Computed properties of PbGa2Te4 (I-4m2)

This crystal was derived from GeBi2Te4 (I-4m2; itself made from GeSb2Te4 by substitution) by replacing Ge by Pb, then replacing Bi by Ga.

Method
PBE: plane-wave DFT (GPAW), gave the structure
SevenNet-0: machine-learned potential, relaxed for itself

Computing times, on virtual CPUs of a shared Intel Xeon (Granite Rapids) server
Method | k-points | One run
PBE (GPAW) | 8×8×8 | not given
r2SCAN+SOC (our DFT code) | 8×8×8 | 13 min on 2 CPUs
HSE06 (our DFT code) | 5×5×5 | 3.3 min on 4 CPUs
SevenNet-0 | n/a | under 1 s on 1 CPU
One run is the wall time to compute the 7-atom cell from scratch, at fixed geometry with those k-points, plus any analysis of its bands, orbitals and charges, which differs between methods.

A machine-learned potential finds that this structure, once disturbed, distorts and gains at least 206 meV per atom. The density of states is a broadened average over interpolated bands, and can be 20% or more from the value at the Fermi level itself.

Structure
data_PbGa2Te4
_symmetry_space_group_name_H-M 'I-4m2'
_symmetry_Int_Tables_number 119
_cell_length_a 6.133
_cell_length_b 6.133
_cell_length_c 11.73
_cell_angle_alpha 90
_cell_angle_beta 90
_cell_angle_gamma 90
loop_
_atom_site_label
_atom_site_fract_x
_atom_site_fract_y
_atom_site_fract_z
Pb1 0 0 0
Te1 0.5 0 0.0159
Te2 0 0 0.2662
Ga1 0 0 0.5
Ga2 0.5 0 0.25

Stability
At 0 K, local-orbital PBEsol in the program CP2K finds it unstable, with imaginary vibration at the zone centre (down to 83i cm⁻¹).

Properties
Formation energy (eV/atom): PBE gives −0.093, SevenNet-0 gives −0.152
Volume per atom (Å³): PBE gives 31.52, SevenNet-0 gives 32.42
Density of states at E_F (states/eV per atom): PBE gives 0.64
Highest phonon at Γ (cm⁻¹): SevenNet-0 gives 182

It has no band gap in PBE, and the states at the Fermi level are mainly Te p.